Crystal record: LiHg2InSe2S2 (C2)

This crystal was derived from LiHg2AlSe4 (I-4) by replacing Al by In, then making a 1 + 1 superlattice of Se and S (001) planes.

How was it computed?
Structure relaxed by r2SCAN in the program VASP. Also run on that structure: the hybrid HSE06 (VASP). Relaxed separately: PBEsol (GPAW).

Computing times, on virtual CPUs of a shared Intel Xeon server
Method | k-points | One run
r2SCAN (VASP) | 5×5×5 | not given
r2SCAN (GPAW) | 5×5×5 | 4.9 min on 4 CPUs
PBEsol (GPAW) | 5×5×5 | 3.8 min on 2 CPUs
rSCAN (VASP) | 5×5×5 | not given
TASK (VASP) | 5×5×5 | not given
DD-PBE0 (VASP) | 3×3×3 | not given
HSE06 (VASP) | 3×3×3 | not given
One run is the wall time to compute the 8-atom cell from scratch, at fixed geometry with those k-points, plus any analysis of its bands, orbitals and charges, which differs between methods. One run of DD-PBE0 (VASP) leaves out the run for its permittivity.

Spin-orbit coupling is left out of the properties listed below, though the crystal holds Hg. The formation energy's elemental references include the S8 molecule.

What does the calculation predict?
Property | r2SCAN | HSE06 | PBEsol
Band gap (eV) | 0.97 | 1.48 | 0.57
Formation energy (eV/atom) | −0.654 | n/a | −0.557
Volume per atom (Å³) | 25.97 | n/a | 25.53
Harmonic-mean electron mass (m_e) | 0.139 | n/a | 0.098
Harmonic-mean hole mass (m_e) | 0.31 | n/a | 0.22

In r2SCAN the gap is direct; the valence edge is mainly Se p and S p.

What is known of its stability?
At 0 K, the machine-learned potential MACE-MPA-0 finds no imaginary vibration in a supercell of 64 atoms.

Where are the atoms?
data_LiHg2InSe2S2
_symmetry_space_group_name_H-M 'C2'
_symmetry_Int_Tables_number 5
_cell_length_a 8.314
_cell_length_b 11.895
_cell_length_c 5.882
_cell_angle_alpha 90
_cell_angle_beta 134.42
_cell_angle_gamma 90
loop_
_atom_site_label
_atom_site_fract_x
_atom_site_fract_y
_atom_site_fract_z
Li1 0 0.9858 0
In1 0 0.2542 0.5
S1 0.2477 0.3779 0.5129
Se1 0.2711 0.6228 0.0087
Hg1 0 0.501 0
Hg2 0 0.7577 0.5